Relaxed structures: NaMoF6

Films of NaMoF6 with (001) faces were cut to different thicknesses. Each has the bulk's composition, and bare surfaces. The in-plane lattice was held at the bulk's, and all atoms relaxed.

NaMoF6 (Fm-3m), spin-polarized, relaxed in r2SCAN:
{"group": "Fm-3m", "cell": {"a": 8.305}, "sites": [["F", "24e", 0, 0, 0.2729], ["Mo", "4b", 0, 0, 0.5], ["Na", "4a", 0, 0, 0]]}

NaMoF6 (Fm-3m), spin-polarized, relaxed in PBEsol:
{"group": "Fm-3m", "cell": {"a": 8.37}, "sites": [["F", "24e", 0, 0, 0.2748], ["Mo", "4b", 0, 0, 0.5], ["Na", "4a", 0, 0, 0]]}

The (001) surface of NaMoF6 (Fm-3m), 4.2 Å film, spin-polarized, relaxed in r2SCAN:
8
Lattice="5.8725 0 0 0 5.8725 0 0 0 16.7691" pbc="T T F"
F 0 0 6.553
Mo 0 0 8.385
F 1.357 1.357 8.385
F 4.516 1.357 8.385
Na 2.936 2.936 8.385
F 1.357 4.516 8.385
F 4.516 4.516 8.385
F 0 0 10.216

The (001) surface of NaMoF6 (Fm-3m), 4.2 Å film, spin-polarized, relaxed in PBEsol:
8
Lattice="5.9182 0 0 0 5.9182 0 0 0 16.7691" pbc="T T F"
F 0 0 6.549
Mo 0 0 8.385
F 1.355 1.355 8.385
F 4.563 1.355 8.385
Na 2.959 2.959 8.385
F 1.355 4.563 8.385
F 4.563 4.563 8.385
F 0 0 10.22

The (001) surface of NaMoF6 (Fm-3m), 8.4 Å film, spin-polarized, relaxed in r2SCAN:
16
Lattice="5.8725 0 0 0 5.8725 0 0 0 20.9543" pbc="T T F"
F 0 0 6.443
Mo 0 0 8.263
F 1.35 1.35 8.305
F 4.522 1.35 8.305
F 1.35 4.522 8.305
F 4.522 4.522 8.305
Na 2.936 2.936 8.546
F 0 0 10.133
F 2.936 2.936 10.822
Na 0 0 12.408
F 1.586 1.586 12.649
F 4.287 1.586 12.649
F 1.586 4.287 12.649
F 4.287 4.287 12.649
Mo 2.936 2.936 12.692
F 2.936 2.936 14.511

The (001) surface of NaMoF6 (Fm-3m), 8.4 Å film, spin-polarized, relaxed in PBEsol:
16
Lattice="5.9182 0 0 0 5.9182 0 0 0 20.9543" pbc="T T F"
F 0 0 6.406
Mo 0 0 8.238
F 1.345 1.345 8.277
F 4.573 1.345 8.277
F 1.345 4.573 8.277
F 4.573 4.573 8.277
Na 2.959 2.959 8.555
F 0 0 10.122
F 2.959 2.959 10.832
Na 0 0 12.399
F 1.614 1.614 12.678
F 4.304 1.614 12.678
Mo 2.959 2.959 12.717
F 1.614 4.304 12.678
F 4.304 4.304 12.678
F 2.959 2.959 14.548

The (001) surface of NaMoF6 (Fm-3m), 12.6 Å film, spin-polarized, relaxed in r2SCAN:
24
Lattice="5.8725 0 0 0 5.8725 0 0 0 25.1395" pbc="T T F"
F 0 0 6.499
Mo 0 0 8.323
F 1.348 1.348 8.338
F 4.525 1.348 8.338
F 1.348 4.525 8.338
F 4.525 4.525 8.338
Na 2.936 2.936 8.471
F 0 0 10.191
F 2.936 2.936 10.668
Na 0 0 12.57
F 1.604 1.604 12.57
F 4.268 1.604 12.57
Mo 2.936 2.936 12.57
F 1.604 4.268 12.57
F 4.268 4.268 12.57
F 2.936 2.936 14.471
F 0 0 14.949
Na 2.936 2.936 16.668
Mo 0 0 16.816
F 1.348 1.348 16.801
F 4.525 1.348 16.801
F 1.348 4.525 16.801
F 4.525 4.525 16.801
F 0 0 18.64

The (001) surface of NaMoF6 (Fm-3m), 12.6 Å film, spin-polarized, relaxed in PBEsol:
24
Lattice="5.9182 0 0 0 5.9182 0 0 0 25.1395" pbc="T T F"
F 0 0 6.437
Mo 0 0 8.271
F 1.344 1.344 8.285
F 4.574 1.344 8.285
F 1.344 4.574 8.285
F 4.574 4.574 8.285
Na 2.959 2.959 8.459
F 0 0 10.145
F 2.959 2.959 10.68
Na 0 0 12.57
F 1.623 1.623 12.57
F 4.295 1.623 12.57
Mo 2.959 2.959 12.57
F 1.623 4.295 12.57
F 4.295 4.295 12.57
F 2.959 2.959 14.459
F 0 0 14.995
Na 2.959 2.959 16.68
Mo 0 0 16.868
F 1.344 1.344 16.855
F 4.574 1.344 16.855
F 1.344 4.574 16.855
F 4.574 4.574 16.855
F 0 0 18.702
